Relaxed structures: TiSiO4

One point defect at a time was put into TiSiO4: O vacancy (site 4 of 6); Ti vacancy (site 2 of 3). The perfect cell has 36 atoms. Its lattice was held, and the atoms relaxed.

TiSiO4 (P2), relaxed in PBE (Quantum ESPRESSO):
{"group": "P2", "cell": {"a": 5.502, "b": 5.968, "c": 9.288, "beta": 91.25}, "sites": [["O", "2e", 0.0682, 0.1407, 0.8434], ["O", "2e", 0.0758, 0.8383, 0.636], ["O", "2e", 0.2335, 0.5222, 0.458], ["O", "2e", 0.2519, 0.4911, 0.0464], ["O", "2e", 0.4147, 0.1671, 0.6472], ["O", "2e", 0.4218, 0.8399, 0.8421], ["Si", "1b", 0, 0.6786, 0.5], ["Si", "2e", 0.2456, 0.9959, 0.74], ["Ti", "1a", 0, 0.3095, 0], ["Ti", "1c", 0.5, 0.6729, 0], ["Ti", "1d", 0.5, 0.3488, 0.5]]}

TiSiO4 (P2), relaxed in AM05 (SIESTA):
{"group": "P2", "cell": {"a": 5.465, "b": 5.941, "c": 9.244, "beta": 91.07}, "sites": [["O", "2e", 0.0655, 0.1424, 0.8437], ["O", "2e", 0.0687, 0.838, 0.6384], ["O", "2e", 0.235, 0.5203, 0.4566], ["O", "2e", 0.252, 0.4922, 0.0471], ["O", "2e", 0.4182, 0.1679, 0.648], ["O", "2e", 0.4251, 0.8384, 0.8413], ["Si", "1b", 0, 0.677, 0.5], ["Si", "2e", 0.2456, 0.996, 0.7404], ["Ti", "1a", 0, 0.3114, 0], ["Ti", "1c", 0.5, 0.6737, 0], ["Ti", "1d", 0.5, 0.3477, 0.5]]}

A neutral O vacancy (site 4 of 6) in TiSiO4 (P2), 36-atom cell, relaxed in PBE (Quantum ESPRESSO):
35
Lattice="-5.5016 5.9679 0.0594 -5.5016 -5.9679 0.0594 5.3986 0 9.2282" pbc="T T T"
Ti -2.773 -2 0.06
Ti -5.44 1.86 0.157
O -4.103 -3.224 0.257
O -4.016 2.904 0.551
O -0.478 0.717 1.237
O -7.732 -0.919 1.499
O -2.45 -1.009 1.581
O -5.853 0.898 1.646
Si -1.381 -0.043 2.381
Si -6.898 0.021 2.563
O -0.402 -0.955 3.331
O -2.156 1.096 3.291
O -7.915 1.05 3.359
O -6.043 -0.848 3.666
O -4.155 3.174 4.34
O -4.222 -2.691 4.494
Si 0.014 -1.879 4.622
Ti -2.792 -3.824 4.721
Ti -2.723 2.087 4.718
O -1.264 -2.845 5.01
Si -5.525 -1.758 4.953
O -1.292 3.176 5.256
O 0.375 -0.899 5.886
O -3.403 0.83 5.874
O 2.245 1.038 6.04
Si -4.422 -0.226 6.678
Si 1.299 -0.002 6.896
O -5.415 0.704 7.627
O -3.5 -1.104 7.75
O 2.243 -0.968 7.831
O 0.322 0.836 7.915
O -1.477 -3.012 8.776
O -1.398 2.996 8.982
Ti -0.163 -4.23 9.071
Ti -2.842 -1.924 9.265

A neutral O vacancy (site 4 of 6) in TiSiO4 (P2), 36-atom cell, relaxed in AM05 (SIESTA):
35
Lattice="-5.4649 5.9411 0.0504 -5.4649 -5.9411 0.0504 5.3775 0 9.1934" pbc="T T T"
Ti -2.747 -1.993 0.053
O -4.038 -3.248 0.233
Ti -5.386 1.866 0.167
O -3.94 2.864 0.548
O -0.48 0.706 1.197
O -7.686 -0.903 1.466
O -2.48 -1.009 1.577
O -5.806 0.935 1.658
Si -1.381 -0.048 2.353
Si -6.866 0.039 2.546
O -0.369 -0.97 3.273
O -7.911 1.056 3.327
O -2.133 1.105 3.267
O -6.001 -0.828 3.652
O -4.102 3.156 4.31
O -4.184 -2.678 4.464
Si 0.021 -1.879 4.592
Ti -2.777 -3.807 4.702
Ti -2.69 2.071 4.699
Si -5.486 -1.745 4.949
O -1.252 -2.852 4.989
O -1.283 3.148 5.266
O -3.359 0.818 5.837
O 0.334 -0.877 5.862
O 2.246 1.049 6.038
Si -4.396 -0.244 6.626
Si 1.291 -0.003 6.875
O -5.396 0.701 7.564
O -3.47 -1.122 7.705
O 2.247 -0.988 7.784
O 0.309 0.823 7.906
O -1.414 -2.967 8.716
Ti -0.137 -4.211 9.01
O -1.329 3.029 8.951
Ti -2.79 -1.913 9.209

A neutral Ti vacancy (site 2 of 3) in TiSiO4 (P2), 36-atom cell, spin-polarized, relaxed in PBE (Quantum ESPRESSO):
{"group": "C2", "cell": {"a": 11.004, "b": 11.936, "c": 10.691, "beta": 119.71}, "sites": [["O", "4c", 0.0094, 0.835, 0.1445], ["O", "4c", 0.0315, 0.3301, 0.6387], ["O", "4c", 0.0365, 0.8225, 0.6363], ["O", "4c", 0.045, 0.3309, 0.1575], ["O", "4c", 0.0678, 0.0529, 0.0489], ["O", "4c", 0.1146, 0.6553, 0.3357], ["O", "4c", 0.1212, 0.1704, 0.8404], ["O", "4c", 0.1363, 0.9855, 0.5374], ["O", "4c", 0.1377, 0.4869, 0.5414], ["O", "4c", 0.1479, 0.1746, 0.3676], ["O", "4c", 0.156, 0.4966, 0.0271], ["O", "4c", 0.1599, 0.6725, 0.8505], ["Si", "2b", 0, 0.4089, 0.5], ["Si", "2b", 0, 0.9051, 0.5], ["Si", "4c", 0.0124, 0.2524, 0.2643], ["Si", "4c", 0.0128, 0.749, 0.7527], ["Ti", "2a", 0, 0.4175, 0], ["Ti", "4c", 0.2253, 0.088, 0.9993], ["Ti", "4c", 0.2428, 0.575, 0.4906]]}

A neutral Ti vacancy (site 2 of 3) in TiSiO4 (P2), 36-atom cell, spin-polarized, relaxed in AM05 (SIESTA):
{"group": "C2", "cell": {"a": 10.93, "b": 11.882, "c": 10.651, "beta": 119.8}, "sites": [["O", "4c", 0.0006, 0.8383, 0.137], ["O", "4c", 0.0371, 0.3309, 0.6418], ["O", "4c", 0.0407, 0.8217, 0.6382], ["O", "4c", 0.0474, 0.331, 0.1582], ["O", "4c", 0.068, 0.0496, 0.0495], ["O", "4c", 0.1129, 0.6551, 0.3297], ["O", "4c", 0.119, 0.1672, 0.8391], ["O", "4c", 0.1376, 0.9868, 0.5386], ["O", "4c", 0.1386, 0.4887, 0.5406], ["O", "4c", 0.152, 0.1769, 0.3721], ["O", "4c", 0.156, 0.4958, 0.0265], ["O", "4c", 0.1649, 0.6711, 0.852], ["Si", "2b", 0, 0.4102, 0.5], ["Si", "2b", 0, 0.9057, 0.5], ["Si", "4c", 0.0133, 0.2525, 0.265], ["Si", "4c", 0.0164, 0.7491, 0.7572], ["Ti", "2a", 0, 0.4172, 0], ["Ti", "4c", 0.2224, 0.0851, 0.9985], ["Ti", "4c", 0.241, 0.5767, 0.487]]}
